Relaxed structures: SrCaH4

The amount of O in SrCaH4 was varied, by putting it in place of one H atom (3-fold site) in cells of 24 and 12 atoms. In each cell the atoms and the lattice relaxed.

O substituting for H (3-fold site) in SrCaH4 (Pmn21), 6.25% O, relaxed in PBE (GPAW):
24
Lattice="-3.7415 6.0656 -0.0138 -3.7415 -6.0656 0.0138 3.7415 -0.0164 7.0429" pbc="T T T"
H -5.557 -0.807 0.524
H -1.926 -0.807 0.524
Ca -2.029 -3.081 0.791
Ca -1.712 2.984 0.777
O -3.741 -4.612 1.299
H -3.741 1.402 1.366
H 0 -1.678 2.236
H -3.741 -1.662 2.257
Sr -5.663 0.114 2.734
Sr -1.82 0.114 2.734
H -1.832 -3.464 3.046
H -1.91 2.602 3.032
H -3.741 0.723 4.105
H 0 0.743 4.115
Ca 0 -3.07 4.245
Ca 0 3.009 4.175
H -1.876 -1.413 4.813
H -1.865 4.653 4.799
H -1.864 1.713 5.65
H 1.864 1.713 5.65
Sr 0 -0.05 6.296
H 0 -2.495 6.426
Sr -3.741 -0.1 6.413
H 0 3.27 6.507
